Ti3Mo (Cmmm)

Ti3Mo was modelled from Ta3Mo (Cmmm) by replacing Ta by Ti.

Structure relaxed by r2SCAN in our DFT code. Also run on that structure: the hybrid HSE06 (our DFT code). Relaxed separately: PBEsol (our DFT code) and the machine-learned potential PET-OMAD-S.

Computing times, on virtual CPUs of a shared AMD EPYC server
Method | k-points | One run
r2SCAN (our DFT code) | 7×7×12 | 90 s on 1 CPU
PBEsol (our DFT code) | 7×7×12 | 54 s on 1 CPU
MS-PBEl (VASP) | 7×7×12 | not given
r2SCAN+D3(BJ)-ATM (our DFT code) | 7×7×12 | 53 s on 1 CPU
HSE06 (our DFT code) | 6×6×10 | 76 s on 8 CPUs
PET-OMAD-S | n/a | under 1 s on 1 CPU
One run is the wall time to compute the 8-atom cell from scratch, at fixed geometry with those k-points, plus any analysis of its bands, orbitals and charges, which differs between methods.

HSE06 tends to make a metal's bands too wide and its moments too large, so a GGA is often nearer to measurement. The density of states is a broadened average over interpolated bands, and can be 20% or more from the value at the Fermi level itself.

Formation energy (eV/atom): r2SCAN gives −0.019, PBEsol gives −0.038, PET-OMAD-S gives −0.027
Volume per atom (Å³): r2SCAN gives 16.44, PBEsol gives 15.93, PET-OMAD-S gives 15.89
Bulk modulus (GPa): PBEsol gives 144, PET-OMAD-S gives 125
Density of states at E_F (states/eV per atom): r2SCAN gives 1.38, HSE06 gives 1.03, PBEsol gives 1.45
Highest phonon at Γ (cm⁻¹): PBEsol gives 262, PET-OMAD-S gives 256

It has no band gap in r2SCAN, and the states at the Fermi level are mainly Ti d. It has none in HSE06 either.

At 0 K, PBEsol finds an imaginary vibration in a supercell of 128 atoms, which may only come from too few k-points, though PBEsol in the program Quantum ESPRESSO finds no imaginary vibration at the zone centre.

The crystal is orthorhombic (Cmmm). Its primitive cell in POSCAR format:
Ti3Mo
1.0
3.291 -6.304 0
3.291 6.304 0
0 0 3.1702
Mo Ti
2 6
Direct
0.8683 0.1317 0.5
0.1317 0.8683 0.5
0 0.5 0
0.5 0 0
0.2133 0.2133 0
0.7867 0.7867 0
0.6146 0.3854 0.5
0.3854 0.6146 0.5